Relaxed structures: RuPtAuCu

Films of RuPtAuCu with (110) faces were cut to different thicknesses. Each has the bulk's composition, and bare surfaces. Indices refer to the conventional cell of the ordered crystal (Pmm2). The in-plane lattice was held at the bulk's, and all atoms relaxed.

RuPtAuCu (Pmm2), spin-polarized, relaxed in PBE:
{"group": "Pmm2", "cell": {"a": 2.768, "b": 3.853, "c": 5.623}, "sites": [["Au", "1a", 0, 0, 0.9888], ["Cu", "1d", 0.5, 0.5, 0.7476], ["Pt", "1a", 0, 0, 0.4908], ["Ru", "1d", 0.5, 0.5, 0.2728]]}

The (110) surface of RuPtAuCu (Pmm2), 4.5 Å film, spin-polarized, relaxed in PBE:
8
Lattice="5.6228 0 0 0 4.744 0 0 0 15.2475" pbc="T T F"
Au 0.08 3.11 6.341
Pt 2.893 3.061 6.405
Cu 1.409 0.729 6.551
Ru 4.052 0.662 6.664
Ru 4.052 3.98 8.584
Cu 1.409 3.913 8.697
Pt 2.893 1.581 8.843
Au 0.08 1.532 8.906

The (110) surface of RuPtAuCu (Pmm2), 6.7 Å film, spin-polarized, relaxed in PBE:
12
Lattice="5.6228 0 0 0 4.744 0 0 0 17.495" pbc="T T F"
Au 0.079 3.095 6.359
Cu 1.422 0.679 6.503
Pt 2.903 3.056 6.499
Ru 4.062 0.621 6.632
Au 0.045 1.513 8.747
Pt 2.786 1.513 8.747
Cu 1.401 3.885 8.747
Ru 4.139 3.885 8.747
Ru 4.062 2.405 10.863
Cu 1.422 2.347 10.992
Pt 2.903 4.715 10.996
Au 0.079 4.675 11.136

The (110) surface of RuPtAuCu (Pmm2), 9.0 Å film, spin-polarized, relaxed in PBE:
16
Lattice="5.6228 0 0 0 4.744 0 0 0 19.7424" pbc="T T F"
Au 0.052 3.198 6.31
Pt 2.853 3.15 6.445
Cu 1.412 0.825 6.505
Ru 4.082 0.757 6.641
Ru 4.12 4.081 8.549
Cu 1.416 4.021 8.625
Au 0.063 1.701 8.83
Pt 2.869 1.708 8.875
Pt 2.869 4.448 10.867
Au 0.063 4.454 10.913
Cu 1.416 2.134 11.117
Ru 4.12 2.074 11.193
Ru 4.082 0.654 13.101
Cu 1.412 0.586 13.238
Pt 2.853 3.005 13.297
Au 0.052 2.957 13.432
